Relaxed structures: TiPd

In TiPd, one Ti atom in 16 was replaced by Zr, Nb or Hf. All runs used one cell of 32 atoms, in which the atoms and the lattice relaxed.

Zr substituting for Ti in TiPd (Pmma), 1 in 16, relaxed in r2SCAN:
{"group": "Imm2", "cell": {"a": 9.161, "b": 11.149, "c": 9.789}, "sites": [["Pd", "4d", 0, 0.1253, 0.5339], ["Pd", "4d", 0, 0.1269, 0.028], ["Pd", "4d", 0, 0.3749, 0.5311], ["Pd", "4d", 0, 0.3749, 0.0304], ["Pd", "8e", 0.2461, 0.3729, 0.7172], ["Pd", "8e", 0.2484, 0.1245, 0.719], ["Ti", "2a", 0, 0, 0.7741], ["Ti", "2b", 0, 0.5, 0.2751], ["Ti", "2b", 0, 0.5, 0.7713], ["Ti", "4c", 0.2453, 0.5, 0.9809], ["Ti", "4c", 0.2496, 0.5, 0.4774], ["Ti", "4d", 0, 0.2486, 0.7739], ["Ti", "4d", 0, 0.261, 0.2722], ["Ti", "8e", 0.248, 0.2473, 0.4762], ["Zr", "2a", 0, 0, 0.2746]]}

Zr substituting for Ti in TiPd (Pmma), 1 in 16, relaxed in PBEsol:
{"group": "Imm2", "cell": {"a": 9.098, "b": 11.054, "c": 9.717}, "sites": [["Pd", "4d", 0, 0.1254, 0.5347], ["Pd", "4d", 0, 0.1268, 0.0283], ["Pd", "4d", 0, 0.375, 0.0311], ["Pd", "4d", 0, 0.375, 0.5313], ["Pd", "8e", 0.2459, 0.373, 0.7166], ["Pd", "8e", 0.2488, 0.1245, 0.7186], ["Ti", "2a", 0, 0, 0.7753], ["Ti", "2b", 0, 0.5, 0.2757], ["Ti", "2b", 0, 0.5, 0.7732], ["Ti", "4c", 0.2456, 0.5, 0.9797], ["Ti", "4c", 0.2497, 0.5, 0.476], ["Ti", "4d", 0, 0.2487, 0.7753], ["Ti", "4d", 0, 0.2593, 0.2736], ["Ti", "8e", 0.248, 0.2473, 0.4748], ["Zr", "2a", 0, 0, 0.2762]]}

Zr substituting for Ti in TiPd (Pmma), 1 in 16, relaxed in HSE06 (doubtful: the cells may differ in a second way, such as a distortion that only some of them made, so their differences needn't come from the stated change):
{"group": "Imm2", "cell": {"a": 9.17, "b": 11.108, "c": 9.783}, "sites": [["Pd", "4d", 0, 0.1247, 0.5334], ["Pd", "4d", 0, 0.127, 0.0284], ["Pd", "4d", 0, 0.3743, 0.5311], ["Pd", "4d", 0, 0.3752, 0.0304], ["Pd", "8e", 0.2464, 0.3724, 0.7148], ["Pd", "8e", 0.2481, 0.1241, 0.7214], ["Ti", "2a", 0, 0, 0.7749], ["Ti", "2b", 0, 0.5, 0.276], ["Ti", "2b", 0, 0.5, 0.7669], ["Ti", "4c", 0.2453, 0.5, 0.9779], ["Ti", "4c", 0.249, 0.5, 0.4817], ["Ti", "4d", 0, 0.2447, 0.7724], ["Ti", "4d", 0, 0.2652, 0.2718], ["Ti", "8e", 0.2486, 0.2388, 0.4776], ["Zr", "2a", 0, 0, 0.2726]]}

Nb substituting for Ti in TiPd (Pmma), 1 in 16, relaxed in r2SCAN:
{"group": "Imm2", "cell": {"a": 9.138, "b": 11.107, "c": 9.769}, "sites": [["Nb", "2a", 0, 0, 0.2829], ["Pd", "4d", 0, 0.1254, 0.5366], ["Pd", "4d", 0, 0.1254, 0.0282], ["Pd", "4d", 0, 0.3748, 0.0334], ["Pd", "4d", 0, 0.3749, 0.5281], ["Pd", "8e", 0.2466, 0.3745, 0.714], ["Pd", "8e", 0.2479, 0.3748, 0.2211], ["Ti", "2a", 0, 0, 0.7722], ["Ti", "2b", 0, 0.5, 0.2702], ["Ti", "2b", 0, 0.5, 0.7725], ["Ti", "4c", 0.2487, 0.5, 0.977], ["Ti", "4c", 0.2499, 0.5, 0.4768], ["Ti", "4d", 0, 0.2403, 0.2736], ["Ti", "4d", 0, 0.2523, 0.7744], ["Ti", "8e", 0.2498, 0.2455, 0.4764]]}

Nb substituting for Ti in TiPd (Pmma), 1 in 16, relaxed in PBEsol:
{"group": "Imm2", "cell": {"a": 9.071, "b": 11.015, "c": 9.701}, "sites": [["Nb", "2a", 0, 0, 0.2837], ["Pd", "4d", 0, 0.1254, 0.0297], ["Pd", "4d", 0, 0.1255, 0.5363], ["Pd", "4d", 0, 0.3749, 0.0324], ["Pd", "4d", 0, 0.375, 0.5299], ["Pd", "8e", 0.2469, 0.3745, 0.7145], ["Pd", "8e", 0.2483, 0.3748, 0.2195], ["Ti", "2a", 0, 0, 0.7742], ["Ti", "2b", 0, 0.5, 0.2718], ["Ti", "2b", 0, 0.5, 0.7744], ["Ti", "4c", 0.2498, 0.5, 0.976], ["Ti", "4c", 0.2498, 0.5, 0.475], ["Ti", "4d", 0, 0.2433, 0.2748], ["Ti", "4d", 0, 0.2509, 0.7757], ["Ti", "8e", 0.2496, 0.2475, 0.475]]}

Nb substituting for Ti in TiPd (Pmma), 1 in 16, relaxed in HSE06 (doubtful: the cells may differ in a second way, such as a distortion that only some of them made, so their differences needn't come from the stated change):
{"group": "Imm2", "cell": {"a": 9.152, "b": 11.086, "c": 9.742}, "sites": [["Nb", "2a", 0, 0, 0.2822], ["Pd", "4d", 0, 0.1253, 0.5389], ["Pd", "4d", 0, 0.1256, 0.0243], ["Pd", "4d", 0, 0.3743, 0.0377], ["Pd", "4d", 0, 0.3746, 0.5242], ["Pd", "8e", 0.2485, 0.3742, 0.7104], ["Pd", "8e", 0.2491, 0.3746, 0.2258], ["Ti", "2a", 0, 0, 0.7686], ["Ti", "2b", 0, 0.5, 0.2687], ["Ti", "2b", 0, 0.5, 0.7733], ["Ti", "4c", 0.2483, 0.5, 0.9764], ["Ti", "4c", 0.2499, 0.5, 0.4798], ["Ti", "4d", 0, 0.2358, 0.2717], ["Ti", "4d", 0, 0.2624, 0.7725], ["Ti", "8e", 0.25, 0.2631, 0.9779]]}

Hf substituting for Ti in TiPd (Pmma), 1 in 16, relaxed in r2SCAN:
{"group": "Imm2", "cell": {"a": 9.159, "b": 11.146, "c": 9.779}, "sites": [["Hf", "2a", 0, 0, 0.2734], ["Pd", "4d", 0, 0.1251, 0.5313], ["Pd", "4d", 0, 0.1266, 0.0299], ["Pd", "4d", 0, 0.3749, 0.0298], ["Pd", "4d", 0, 0.3749, 0.5323], ["Pd", "8e", 0.2478, 0.3733, 0.7187], ["Pd", "8e", 0.248, 0.1246, 0.7179], ["Ti", "2a", 0, 0, 0.774], ["Ti", "2b", 0, 0.5, 0.2758], ["Ti", "2b", 0, 0.5, 0.7715], ["Ti", "4c", 0.2453, 0.5, 0.9807], ["Ti", "4c", 0.2498, 0, 0.9771], ["Ti", "4d", 0, 0.2479, 0.7735], ["Ti", "4d", 0, 0.2629, 0.2724], ["Ti", "8e", 0.2483, 0.2496, 0.4762]]}

Hf substituting for Ti in TiPd (Pmma), 1 in 16, relaxed in PBEsol:
{"group": "Imm2", "cell": {"a": 9.097, "b": 11.051, "c": 9.709}, "sites": [["Hf", "2a", 0, 0, 0.2746], ["Pd", "4d", 0, 0.1252, 0.5326], ["Pd", "4d", 0, 0.1266, 0.0297], ["Pd", "4d", 0, 0.3749, 0.0309], ["Pd", "4d", 0, 0.375, 0.5323], ["Pd", "8e", 0.2474, 0.3733, 0.7177], ["Pd", "8e", 0.2484, 0.1246, 0.7179], ["Ti", "2a", 0, 0, 0.7751], ["Ti", "2b", 0, 0.5, 0.2764], ["Ti", "2b", 0, 0.5, 0.7734], ["Ti", "4c", 0.2456, 0.5, 0.9794], ["Ti", "4c", 0.25, 0, 0.9758], ["Ti", "4d", 0, 0.2485, 0.7749], ["Ti", "4d", 0, 0.2613, 0.2738], ["Ti", "8e", 0.2483, 0.2488, 0.4748]]}

Hf substituting for Ti in TiPd (Pmma), 1 in 16, relaxed in HSE06 (doubtful: the cells may differ in a second way, such as a distortion that only some of them made, so their differences needn't come from the stated change):
{"group": "Imm2", "cell": {"a": 9.173, "b": 11.117, "c": 9.777}, "sites": [["Hf", "2a", 0, 0, 0.2723], ["Pd", "4d", 0, 0.1257, 0.5265], ["Pd", "4d", 0, 0.1272, 0.034], ["Pd", "4d", 0, 0.3746, 0.0247], ["Pd", "4d", 0, 0.3746, 0.5365], ["Pd", "8e", 0.2461, 0.373, 0.7248], ["Pd", "8e", 0.2494, 0.1252, 0.7126], ["Ti", "2a", 0, 0, 0.7751], ["Ti", "2b", 0, 0.5, 0.2756], ["Ti", "2b", 0, 0.5, 0.7674], ["Ti", "4c", 0.2447, 0.5, 0.9847], ["Ti", "4c", 0.2498, 0.5, 0.4752], ["Ti", "4d", 0, 0.237, 0.772], ["Ti", "4d", 0, 0.2682, 0.2702], ["Ti", "8e", 0.2483, 0.2618, 0.4781]]}
